Computed properties of Li2CdSnTe2Se2 (Fmm2)

This crystal was built from Cu2CdSnTe4 (I-42m) by replacing Cu by Li, then replacing 50% of the Te by Se in an ordered pattern.

The geometry is from HSE06 (our DFT code, 420 eV cutoff) under symmetry constraints. Values from r2SCAN (our DFT code) and the machine-learned potential MACE-MPA-0 follow a separate relaxation.

Computing times, on virtual CPUs of a shared AMD EPYC server
Method | k-points | One run
HSE06 (our DFT code) | 3×3×3 | 93 s on 1 CPU
r2SCAN (our DFT code) | 5×5×5 | 91 s on 1 CPU
mBJ (VASP) | 5×5×5 | not given
TASK (GPAW) | 5×5×5 | not given
HISS (our DFT code) | 3×3×3 | 90 s on 1 CPU
MACE-MPA-0 | n/a | under 1 s on 1 CPU
One run is the wall time to compute the 8-atom cell from scratch, at fixed geometry with those k-points, plus any analysis of its bands, orbitals and charges, which differs between methods. Semilocal runs correct the energies, forces and stresses of HSE06 (our DFT code) and HISS (our DFT code) for a coarse k-mesh, and a single run's time leaves them out.

Spin-orbit coupling is left out of the properties listed below, though the crystal holds Te. The HSE06 k-mesh is coarse, which can put its gap about 0.05 eV off.

data_Li2CdSnTe2Se2
_symmetry_space_group_name_H-M 'Fmm2'
_symmetry_Int_Tables_number 42
_cell_length_a 8.559
_cell_length_b 8.87
_cell_length_c 12.375
_cell_angle_alpha 90
_cell_angle_beta 90
_cell_angle_gamma 90
loop_
_atom_site_label
_atom_site_fract_x
_atom_site_fract_y
_atom_site_fract_z
Li1 0.25 0.25 0.2347
Cd1 0 0 0.0114
Sn1 0 0 0.5064
Te1 0 0.2461 0.3731
Se1 0.2628 0 0.1333

Li has 2 Se at 2.55 and 2 Te at 2.74 Å; Cd has 2 Se at 2.71 and 2 Te at 2.83 Å; Sn has 2 Se at 2.57 and 2 Te at 2.74 Å.

At 0 K, HSE06 finds no imaginary vibration at the zone centre. Its HSE06 energy of mixing from Li2CdSnTe4 and Li2CdSnSe4 in the I-42m structure is +12 meV/atom.

Property | HSE06 | r2SCAN | MACE-MPA-0
Band gap (eV) | 1.47 | 0.99 | n/a
Formation energy (eV/atom) | −0.782 | −0.790 | −0.691
Volume per atom (Å³) | 29.36 | 29.39 | 30.18
Bulk modulus (GPa) | n/a | n/a | 26
Shear modulus (GPa) | n/a | n/a | 12

In HSE06 the gap is nearly direct. Local-orbital LDA in the program SIESTA disagrees on the band gap, giving 0.44 eV. All-electron LDA in the program FLEUR disagrees on the band gap, giving 0.50 eV.